Ir3Au2 (R-3m)

This crystal was derived from Ir3Cu2 (R-3m) by replacing Cu by Au.

r2SCAN: meta-GGA DFT (VASP), gave the structure
PBEsol: plane-wave DFT (VASP), relaxed for itself
PET-OMat-S: machine-learned potential, relaxed for itself

Computing times, on virtual CPUs of a shared Intel Xeon server
Method | k-points | One run
r2SCAN (VASP) | 17×17×17 | 2.7 min on 16 CPUs
PBEsol (VASP) | 17×17×17 | 1.9 min on 6 CPUs
TM (VASP) | 17×17×17 | 6.8 min on 8 CPUs
PET-OMat-S | n/a | under 1 s on 1 CPU
One run is the wall time to compute the 5-atom cell from scratch, at fixed geometry with those k-points, plus any analysis of its bands, orbitals and charges, which differs between methods.

The density of states is a broadened average over interpolated bands, and can be 20% or more from the value at the Fermi level itself.

The crystal is trigonal (R-3m). Its primitive cell in extended XYZ format, in Å:
5
Lattice="-2.7863 0 0 1.3931 -2.413 0 1.3931 0.8043 11.5101" pbc="T T T"
Au -1.393 -0.804 2.337
Au 1.393 -0.804 9.173
Ir 0 0 0
Ir 0 0 6.806
Ir 0 -1.609 4.704

At 0 K, PET-OMat-S finds no imaginary vibration in a supercell of 80 atoms. In r2SCAN it is unstable against its elements.

Formation energy (eV/atom): r2SCAN gives 0.292, PBEsol gives 0.273, PET-OMat-S gives 0.274
Volume per atom (Å³): r2SCAN gives 15.48, PBEsol gives 15.15, PET-OMat-S gives 15.77
Bulk modulus (GPa): PET-OMat-S gives 231
Density of states at E_F (states/eV per atom): r2SCAN gives 0.98, PBEsol gives 1.01

It has no band gap in r2SCAN, and the states at the Fermi level are mainly Ir d.